ScAuIn (P-6m2)

The starting structure is a calculated one from the Alexandria database (agm003160301).

Structure relaxed by r2SCAN in our DFT code. Also run on that structure: the hybrid HSE06 (our DFT code). Relaxed separately: PBEsol (our DFT code) and the machine-learned potential MACE-MPA-0.

Computing times, on virtual CPUs of a shared AMD EPYC server
Method | k-points | One run
r2SCAN (our DFT code) | 10×10×12 | 50 s on 1 CPU
r2SCAN (VASP) | 10×10×12 | not given
PBEsol (our DFT code) | 10×10×12 | 32 s on 1 CPU
MGGAC (VASP) | 10×10×12 | not given
r2SCAN+SOC (our DFT code) | 10×10×12 | 96 s on 1 CPU
HISS (our DFT code) | 10×10×11 | 56 s on 6 CPUs
HSE06 (our DFT code) | 10×10×11 | 53 s on 6 CPUs
MACE-MPA-0 | n/a | under 1 s on 1 CPU
One run is the wall time to compute the 3-atom cell from scratch, at fixed geometry with those k-points, plus any analysis of its bands, orbitals and charges, which differs between methods.

The Fermi velocity is from interpolated bands, which at times puts it 10 to 20% too low. HSE06 tends to make a metal's bands too wide and its moments too large, so a GGA is often nearer to measurement. The density of states is a broadened average over interpolated bands, and can be 20% or more from the value at the Fermi level itself.

Property | r2SCAN | HSE06 | PBEsol | MACE-MPA-0
Formation energy (eV/atom) | −0.652 | n/a | −0.610 | −0.570
Volume per atom (Å³) | 20.60 | n/a | 19.98 | 21.01
Bulk modulus (GPa) | n/a | n/a | 99 | 89
Density of states at E_F (states/eV per atom) | 0.73 | 0.57 | 0.74 | n/a
Shear modulus (GPa) | n/a | n/a | 40 | 36
Debye temperature from elasticity (K) | n/a | n/a | 248 | 236
Highest phonon at Γ (cm⁻¹) | n/a | n/a | 194 | 181
Mean Fermi velocity (10⁵ m/s) | 4.4 | 5.3 | 4.5 | n/a

It has no band gap in r2SCAN, and the states at the Fermi level are mainly Sc d. It has none in HISS or HSE06 either.

At 0 K, PBEsol finds no imaginary vibration at the zone centre.

The crystal is hexagonal (P-6m2). Its primitive cell in POSCAR format:
ScAuIn
1.0
4.6738 0 0
-2.3369 4.0476 0
0 0 3.2662
Sc In Au
1 1 1
Direct
0 0 0
0.6667 0.3333 0.5
0.3333 0.6667 0.5